Computed properties of Ca4H7F (P-43m)

Ca4H7F was derived from CaF2 (Fm-3m) by replacing 87.5% of the F by H in an ordered pattern.

Method
Structure relaxed by HSE06 in the program VASP. Also run on that structure: RPA@r2SCAN (VASP) and r2SCAN+rVV10 (VASP). Relaxed separately: r2SCAN (VASP).

Computing times, on virtual CPUs of a shared Intel Xeon server
Method | k-points | One run
HSE06 (VASP) | 3×3×3 | 6.7 min on 1 CPU
r2SCAN (VASP) | 4×4×4 | 1.7 min on 1 CPU
r2SCAN+rVV10 (VASP) | 4×4×4 | 5.1 min on 1 CPU
TM (VASP) | 4×4×4 | 4.9 min on 1 CPU
r2SCAN0 (VASP) | 3×3×3 | 5.1 min on 1 CPU
RPA@r2SCAN (VASP) | n/a | 2.3 h on 16 CPUs
HSE06+BSE (VASP) | 4×4×4 | 6.2 min on 16 CPUs
One run is the wall time to compute the 12-atom cell from scratch, at fixed geometry with those k-points, plus any analysis of its bands, orbitals and charges, which differs between methods. Semilocal runs correct the energies, forces and stresses of HSE06 (VASP) for a coarse k-mesh, and a single run's time leaves them out. The time of a method with +BSE in its name includes its semilocal bands and screening, but not the run whose gap it borrows. The RPA's time for a cell covers about twenty starts of its program, on the primitive cell and several k-meshes, which count as one run.

The RPA's numerical error is about 5 meV per atom in a crystal with a clear gap and 15 in one without, or at times three times that, so it doesn't resolve smaller differences. Optical values are for the mean permittivity over polarisations, from direct transitions, broadened by 0.1 eV or more, and lack excitons, local fields and phonons. They have a k-mesh of their own (10×10×10), which can leave them a few per cent off. For HSE06 they come from its own bands, often on a coarser mesh. The onset of absorption is not the band gap. In tests on known crystals, it was typically 23% too low in PBEsol and 8% too low in r2SCAN, but 9% too high with the hybrid HSE06. In tests on transparent crystals, the index at 589 nm was typically 11% too high in PBEsol and 6% too high in r2SCAN, and 3 or 4% off with the hybrid HSE06. The HSE06 k-mesh is coarse, which can put its gap about 0.05 eV off.

Properties
Property | HSE06 | r2SCAN | RPA@r2SCAN | r2SCAN+rVV10
Band gap (eV) | 2.17 | 1.55 | n/a | 1.49
Formation energy (eV/atom) | −1.024 | −1.095 | −1.063 | n/a
Volume per atom (Å³) | 13.37 | 13.31 | n/a | n/a
Onset of strong absorption (10 per μm), in eV | 5.10 | 4.27 | n/a | 4.22
Reflectance at 589 nm (%) | 9.0 | 10.2 | n/a | 10.2
Refractive index at 589 nm | 1.86 | 1.93 | n/a | 1.94

In HSE06 the gap is direct in this ordered cell; the valence edge is mainly H s; the conduction edge is mainly Ca d. r2SCAN0 typically makes a semiconductor's gap 0.7 eV too wide. The hybrid r2SCAN0 in the program VASP disagrees on the band gap, giving 3.09 eV. All-electron LDA in the program Elk disagrees on the band gap, giving 0.77 eV.

Stability
At 0 K, PBEsol in the program GPAW finds no imaginary vibration at the zone centre. In RPA@r2SCAN (VASP), at the HSE06 geometry, this crystal's energy of mixing from CaF2 and CaH2 in the Fm-3m structure is 1.3 meV/atom.

Structure
The crystal is cubic, P-43m (No. 215), with a = 5.434 Å. Its sites are H 3c (0, 1/2, 1/2), 1a (0, 0, 0), 3d (0, 0, 1/2); F 1b (1/2, 1/2, 1/2); Ca 4e (0.251, 0.251, 0.251). Ca has 1 F at 2.35 and 7 H at 2.35 to 2.36 Å.